Relaxed structures: Ca4La2As3O2

Films of Ca4La2As3O2 with (101) faces were cut to different thicknesses. Each has the bulk's composition, and bare surfaces. Indices refer to the conventional cell of the ordered crystal (I4/mmm). The in-plane lattice was held at the bulk's, and all atoms relaxed.

Ca4La2As3O2 (I4/mmm), relaxed in PBEsol:
{"group": "I4/mmm", "cell": {"a": 4.516, "c": 24.227}, "sites": [["As", "2a", 0, 0, 0], ["As", "4e", 0, 0, 0.1746], ["Ca", "8g", 0, 0.5, 0.0792], ["La", "4e", 0, 0, 0.3048], ["O", "4e", 0, 0, 0.4019]]}

The (101) surface of Ca4La2As3O2 (I4/mmm), 4.4 Å film, relaxed in r2SCAN:
11
Lattice="4.5609 0 0 -2.2805 12.4359 0 0 0 16.7365" pbc="T T F"
Ca 0 1.383 6.491
O 2.28 1.94 6.706
La 2.28 4.185 7.063
Ca 0 9.64 7.852
As 2.28 7.276 7.96
As 2.28 11.6 8.368
As 0 3.489 8.776
Ca 2.28 1.124 8.885
La 0 6.579 9.674
O 0 8.825 10.031
Ca 2.28 9.382 10.246

The (101) surface of Ca4La2As3O2 (I4/mmm), 4.4 Å film, relaxed in PBEsol:
11
Lattice="4.5161 0 0 -2.258 12.3224 0 0 0 16.7365" pbc="T T F"
Ca 0 1.379 6.506
O 2.258 1.931 6.711
La 2.258 4.156 7.072
Ca 0 9.544 7.849
As 2.258 7.212 7.953
As 2.258 11.494 8.368
As 0 3.454 8.783
Ca 2.258 1.122 8.888
La 0 6.51 9.664
O 0 8.735 10.025
Ca 2.258 9.287 10.231

The (101) surface of Ca4La2As3O2 (I4/mmm), 8.9 Å film, relaxed in r2SCAN:
22
Lattice="4.5609 0 0 -2.2805 12.4359 0 0 0 21.1767" pbc="T T F"
Ca 0 1.515 6.363
O 2.28 2.037 6.598
La 2.28 4.254 7.099
Ca 0 9.448 7.774
As 2.28 7.282 7.892
As 2.28 11.546 8.143
Ca 2.28 0.908 8.651
As 0 3.378 9.035
La 0 6.573 9.812
O 0 8.884 10.169
Ca 2.28 9.382 10.182
Ca 0 0.547 10.995
O 2.28 1.046 11.008
La 2.28 3.356 11.365
As 2.28 6.551 12.141
Ca 0 9.021 12.525
As 2.28 10.819 13.034
As 0 2.648 13.284
Ca 2.28 0.481 13.403
La 0 5.676 14.078
O 0 7.892 14.578
Ca 2.28 8.414 14.814

The (101) surface of Ca4La2As3O2 (I4/mmm), 8.9 Å film, relaxed in PBEsol:
22
Lattice="4.5161 0 0 -2.258 12.3224 0 0 0 21.1767" pbc="T T F"
Ca 0 1.514 6.423
O 2.258 2.045 6.612
La 2.258 4.234 7.228
Ca 0 9.347 7.798
As 2.258 7.222 7.918
As 2.258 11.44 8.146
Ca 2.258 0.898 8.674
As 0 3.327 9.051
La 0 6.501 9.838
O 0 8.81 10.17
Ca 2.258 9.303 10.179
Ca 0 0.536 10.998
O 2.258 1.029 11.007
La 2.258 3.337 11.339
As 2.258 6.511 12.125
Ca 0 8.941 12.503
As 2.258 10.721 13.03
As 0 2.617 13.259
Ca 2.258 0.491 13.379
La 0 5.605 13.949
O 0 7.794 14.565
Ca 2.258 8.324 14.754

The (101) surface of Ca4La2As3O2 (I4/mmm), 13.3 Å film, relaxed in r2SCAN:
33
Lattice="4.5609 0 0 -2.2805 12.4359 0 0 0 25.6168" pbc="T T F"
Ca 0 1.55 6.297
O 2.28 2.045 6.569
La 2.28 4.262 7.08
Ca 0 9.429 7.722
As 2.28 7.271 7.847
As 2.28 11.556 8.079
Ca 2.28 0.918 8.58
As 0 3.361 9.134
La 0 6.543 9.78
O 0 8.866 10.105
Ca 2.28 9.367 10.099
Ca 0 0.607 10.847
O 2.28 1.064 10.952
La 2.28 3.362 11.395
As 2.28 6.568 12.116
Ca 0 8.893 12.446
As 2.28 10.765 12.808
Ca 2.28 0.2 13.171
As 0 2.526 13.501
La 0 5.731 14.222
O 0 8.03 14.665
Ca 2.28 8.487 14.77
O 2.28 0.228 15.512
Ca 2.28 12.162 15.518
La 2.28 2.55 15.837
As 2.28 5.732 16.482
Ca 0 8.176 17.037
As 2.28 9.974 17.538
As 0 1.822 17.77
Ca 0 12.1 17.895
La 0 4.831 18.537
O 0 7.049 19.048
Ca 2.28 7.544 19.319

The (101) surface of Ca4La2As3O2 (I4/mmm), 13.3 Å film, relaxed in PBEsol:
33
Lattice="4.5161 0 0 -2.258 12.3224 0 0 0 25.6168" pbc="T T F"
Ca 0 1.527 6.394
O 2.258 2.051 6.608
La 2.258 4.228 7.265
Ca 0 9.302 7.776
As 2.258 7.186 7.909
As 2.258 11.437 8.101
Ca 2.258 0.894 8.632
As 0 3.314 9.162
La 0 6.463 9.876
O 0 8.783 10.126
Ca 2.258 9.281 10.126
Ca 0 0.603 10.873
O 2.258 1.041 10.963
La 2.258 3.337 11.444
As 2.258 6.517 12.132
Ca 0 8.818 12.454
As 2.258 10.666 12.808
Ca 2.258 0.193 13.163
As 0 2.494 13.485
La 0 5.674 14.173
O 0 7.97 14.654
Ca 2.258 8.408 14.743
O 2.258 0.228 15.491
Ca 2.258 12.052 15.491
La 2.258 2.547 15.741
As 2.258 5.696 16.455
Ca 0 8.117 16.985
As 2.258 9.896 17.516
As 0 1.825 17.707
Ca 0 12.031 17.841
La 0 4.782 18.352
O 0 6.96 19.008
Ca 2.258 7.483 19.223
